Relaxed structures: GeTe

Biaxial strain was applied to GeTe in the (0001) plane. Positive strain is tensile. The atoms and the rest of the lattice relaxed, so that the only stress is the imposed one.

GeTe (R3m), relaxed in WC (SIESTA):
{"group": "R3m", "cell": {"a": 4.205, "c": 10.582}, "sites": [["Ge", "3a", 0, 0, 0.9986], ["Te", "3a", 0, 0, 0.5224]]}

GeTe (R3m), -1.5% biaxial strain in the (0001) plane, relaxed in WC (SIESTA):
{"group": "R3m", "cell": {"a": 4.142, "c": 10.76}, "sites": [["Ge", "3a", 0, 0, 0.002], ["Te", "3a", 0, 0, 0.477]]}

GeTe (R3m), +1.5% biaxial strain in the (0001) plane, relaxed in WC (SIESTA):
{"group": "R3m", "cell": {"a": 4.268, "c": 10.46}, "sites": [["Ge", "3a", 0, 0, 0.0017], ["Te", "3a", 0, 0, 0.4773]]}

GeTe (R3m), +3% biaxial strain in the (0001) plane, relaxed in PBEsol (VASP):
{"group": "R3m", "cell": {"a": 4.287, "c": 10.183}, "sites": [["Ge", "3a", 0, 0, 0.0007], ["Te", "3a", 0, 0, 0.4783]]}

GeTe (R3m), +3% biaxial strain in the (0001) plane, relaxed in PBE (GPAW):
{"group": "R3m", "cell": {"a": 4.345, "c": 10.552}, "sites": [["Ge", "3a", 0, 0, 0.0045], ["Te", "3a", 0, 0, 0.4745]]}

GeTe (R3m), +3% biaxial strain in the (0001) plane, relaxed in r2SCAN+rVV10 (VASP):
{"group": "R3m", "cell": {"a": 4.305, "c": 10.505}, "sites": [["Ge", "3a", 0, 0, 0.0051], ["Te", "3a", 0, 0, 0.4739]]}

GeTe (R3m), +3% biaxial strain in the (0001) plane, relaxed in WC (SIESTA):
{"group": "R3m", "cell": {"a": 4.331, "c": 10.334}, "sites": [["Ge", "3a", 0, 0, 0.0019], ["Te", "3a", 0, 0, 0.4771]]}

GeTe (R3m), +3% biaxial strain in the (0001) plane, other dimensions held, relaxed in PBEsol (VASP):
{"group": "R3m", "cell": {"a": 4.287, "c": 10.468}, "sites": [["Ge", "3a", 0, 0, 0.0032], ["Te", "3a", 0, 0, 0.4758]]}

GeTe (R3m), +3% biaxial strain in the (0001) plane, other dimensions held, relaxed in WC (SIESTA):
{"group": "R3m", "cell": {"a": 4.331, "c": 10.582}, "sites": [["Ge", "3a", 0, 0, 0.0038], ["Te", "3a", 0, 0, 0.4752]]}
